Relaxed structures: Li4Cl3Br

In Li4Cl3Br, one Cl atom in 12 (site 2 of 2) was replaced by S or Te. All runs used one cell of 32 atoms, in which the atoms and the lattice relaxed.

S substituting for Cl (site 2 of 2) in Li4Cl3Br (Cmmm), 1 in 12, spin-polarized, relaxed in PBE (GPAW):
{"group": "Fmmm", "cell": {"a": 7.525, "b": 14.6, "c": 21.019}, "sites": [["Br", "8h", 0, 0.2385, 0.5], ["Br", "8i", 0, 0, 0.2523], ["Cl", "4a", 0, 0, 0], ["Cl", "8c", 0, 0.25, 0.25], ["Cl", "32p", 0.2444, 0.1259, 0.1254], ["Li", "8i", 0, 0, 0.1262], ["Li", "8i", 0, 0, 0.3807], ["Li", "16k", 0.25, 0.1293, 0.25], ["Li", "16m", 0, 0.2497, 0.3715], ["Li", "16o", 0.2391, 0.1165, 0], ["S", "4b", 0, 0, 0.5]]}

Te substituting for Cl (site 2 of 2) in Li4Cl3Br (Cmmm), 1 in 12, spin-polarized, relaxed in PBE (GPAW):
{"group": "Fmmm", "cell": {"a": 7.631, "b": 14.768, "c": 21.268}, "sites": [["Br", "8h", 0, 0.2398, 0], ["Br", "8i", 0, 0, 0.2491], ["Cl", "4b", 0, 0, 0.5], ["Cl", "8c", 0, 0.25, 0.25], ["Cl", "32p", 0.2414, 0.1277, 0.3724], ["Li", "8i", 0, 0, 0.1289], ["Li", "8i", 0, 0, 0.3741], ["Li", "16k", 0.25, 0.1306, 0.25], ["Li", "16m", 0, 0.2496, 0.3692], ["Li", "16o", 0.2201, 0.1238, 0.5], ["Te", "4a", 0, 0, 0]]}
